Relaxed structures: Ge2Sb2Te5

A uniaxial stress strained Ge2Sb2Te5 along [001]. Positive strain is tensile. Indices refer to the conventional cell of the ordered crystal (Cm). The atoms and the rest of the lattice relaxed, so that the only stress is the imposed one.

Ge2Sb2Te5 (Cm), +1% uniaxial strain along [001], relaxed in PBE (VASP):
{"group": "Cm", "cell": {"a": 13.748, "b": 6.117, "c": 9.745, "beta": 134.66}, "sites": [["Ge", "2a", 0.08, 0, 0.3582], ["Ge", "2a", 0.4865, 0, 0.9762], ["Sb", "2a", 0.1813, 0.5, 0.7935], ["Sb", "2a", 0.3149, 0, 0.2038], ["Te", "2a", 0.0054, 0, 0.0134], ["Te", "2a", 0.1055, 0.5, 0.4092], ["Te", "2a", 0.2148, 0, 0.815], ["Te", "2a", 0.3093, 0.5, 0.2133], ["Te", "2a", 0.4023, 0, 0.6174]]}

Ge2Sb2Te5 (Cm), +2% uniaxial strain along [001], relaxed in PBE (VASP):
{"group": "Cm", "cell": {"a": 13.823, "b": 6.116, "c": 9.749, "beta": 134.61}, "sites": [["Ge", "2a", 0.0126, 0.5, 0.0259], ["Ge", "2a", 0.2225, 0.5, 0.641], ["Sb", "2a", 0.1135, 0, 0.7985], ["Sb", "2a", 0.3873, 0.5, 0.2058], ["Te", "2a", 0.0976, 0.5, 0.789], ["Te", "2a", 0.1941, 0, 0.5881], ["Te", "2a", 0.2838, 0.5, 0.3825], ["Te", "2a", 0.399, 0, 0.1845], ["Te", "2a", 0.4896, 0.5, 0.9848]]}

Ge2Sb2Te5 (Cm), +3% uniaxial strain along [001], relaxed in PBE (VASP):
{"group": "Cm", "cell": {"a": 13.895, "b": 6.117, "c": 9.715, "beta": 134.34}, "sites": [["Ge", "2a", 0.0148, 0.5, 0.0278], ["Ge", "2a", 0.2232, 0.5, 0.64], ["Sb", "2a", 0.1166, 0, 0.8012], ["Sb", "2a", 0.3866, 0.5, 0.2043], ["Te", "2a", 0.0992, 0.5, 0.7915], ["Te", "2a", 0.1919, 0, 0.5853], ["Te", "2a", 0.2823, 0.5, 0.382], ["Te", "2a", 0.3983, 0, 0.1845], ["Te", "2a", 0.4871, 0.5, 0.9832]]}

Ge2Sb2Te5 (Cm), +3% uniaxial strain along [001], other dimensions held, relaxed in PBE (VASP):
{"group": "Cm", "cell": {"a": 13.871, "b": 6.118, "c": 9.812, "beta": 134.24}, "sites": [["Ge", "2a", 0.0151, 0.5, 0.0276], ["Ge", "2a", 0.2229, 0.5, 0.6431], ["Sb", "2a", 0.1159, 0, 0.8012], ["Sb", "2a", 0.3875, 0.5, 0.2075], ["Te", "2a", 0.1007, 0.5, 0.7935], ["Te", "2a", 0.1914, 0, 0.5859], ["Te", "2a", 0.2819, 0.5, 0.3797], ["Te", "2a", 0.3975, 0, 0.1804], ["Te", "2a", 0.4871, 0.5, 0.981]]}
